Relaxed structures: TlCl

In TlCl, one Cl atom in 16 was replaced by S, Te or I. All runs used one cell of 32 atoms, in which the atoms and the lattice relaxed.

S substituting for Cl in TlCl (Fm-3m), 1 in 16, spin-polarized, relaxed in PBE (VASP):
{"group": "Im-3m", "cell": {"a": 12.963}, "sites": [["Cl", "6b", 0, 0, 0.5], ["Cl", "24h", 0, 0.2493, 0.2493], ["S", "2a", 0, 0, 0], ["Tl", "8c", 0.25, 0.25, 0.25], ["Tl", "12d", 0, 0.25, 0.5], ["Tl", "12e", 0, 0, 0.2381]]}

Te substituting for Cl in TlCl (Fm-3m), 1 in 16, spin-polarized, relaxed in PBE (VASP):
{"group": "Im-3m", "cell": {"a": 13.067}, "sites": [["Cl", "6b", 0, 0, 0.5], ["Cl", "24h", 0, 0.2505, 0.2505], ["Te", "2a", 0, 0, 0], ["Tl", "8c", 0.25, 0.25, 0.25], ["Tl", "12d", 0, 0.25, 0.5], ["Tl", "12e", 0, 0, 0.2543]]}

I substituting for Cl in TlCl (Fm-3m), 1 in 16, relaxed in PBE (VASP):
{"group": "Im-3m", "cell": {"a": 13.145}, "sites": [["Cl", "6b", 0, 0, 0.5], ["Cl", "24h", 0, 0.2511, 0.2511], ["I", "2a", 0, 0, 0], ["Tl", "8c", 0.25, 0.25, 0.25], ["Tl", "12d", 0, 0.25, 0.5], ["Tl", "12e", 0, 0, 0.2607]]}
